Relaxed structures: HfZrTiN3

Biaxial strain was applied to HfZrTiN3 in the (0001) plane. Positive strain is tensile. The atoms and the rest of the lattice relaxed, so that the only stress is the imposed one.

HfZrTiN3 (P3m1), -3% biaxial strain in the (0001) plane, relaxed in PBEsol (VASP):
{"group": "P3m1", "cell": {"a": 3.042, "c": 7.837}, "sites": [["Hf", "1c", "2/3", "1/3", 0.6589], ["N", "1a", 0, 0, 0.8261], ["N", "1b", "1/3", "2/3", 0.4898], ["N", "1c", "2/3", "1/3", 0.1849], ["Ti", "1a", 0, 0, 0.333], ["Zr", "1b", "1/3", "2/3", 0.0073]]}

HfZrTiN3 (P3m1), -1.5% biaxial strain in the (0001) plane, relaxed in PBEsol (VASP):
{"group": "P3m1", "cell": {"a": 3.089, "c": 7.739}, "sites": [["Hf", "1c", "2/3", "1/3", 0.6587], ["N", "1a", 0, 0, 0.8262], ["N", "1b", "1/3", "2/3", 0.4908], ["N", "1c", "2/3", "1/3", 0.184], ["Ti", "1a", 0, 0, 0.3326], ["Zr", "1b", "1/3", "2/3", 0.0077]]}

HfZrTiN3 (P3m1), +1.5% biaxial strain in the (0001) plane, relaxed in PBEsol (VASP):
{"group": "P3m1", "cell": {"a": 3.183, "c": 7.546}, "sites": [["Hf", "1c", "2/3", "1/3", 0.6579], ["N", "1a", 0, 0, 0.8265], ["N", "1b", "1/3", "2/3", 0.4928], ["N", "1c", "2/3", "1/3", 0.1819], ["Ti", "1a", 0, 0, 0.3316], ["Zr", "1b", "1/3", "2/3", 0.0093]]}

HfZrTiN3 (P3m1), +3% biaxial strain in the (0001) plane, relaxed in PBEsol (VASP):
{"group": "P3m1", "cell": {"a": 3.23, "c": 7.455}, "sites": [["Hf", "1c", "2/3", "1/3", 0.6572], ["N", "1a", 0, 0, 0.8266], ["N", "1b", "1/3", "2/3", 0.4939], ["N", "1c", "2/3", "1/3", 0.1809], ["Ti", "1a", 0, 0, 0.331], ["Zr", "1b", "1/3", "2/3", 0.0104]]}

HfZrTiN3 (P3m1), +3% biaxial strain in the (0001) plane, other dimensions held, relaxed in PBEsol (VASP):
{"group": "P3m1", "cell": {"a": 3.23, "c": 7.639}, "sites": [["Hf", "1c", "2/3", "1/3", 0.6578], ["N", "1a", 0, 0, 0.826], ["N", "1b", "1/3", "2/3", 0.4948], ["N", "1c", "2/3", "1/3", 0.1808], ["Ti", "1a", 0, 0, 0.3308], ["Zr", "1b", "1/3", "2/3", 0.0098]]}
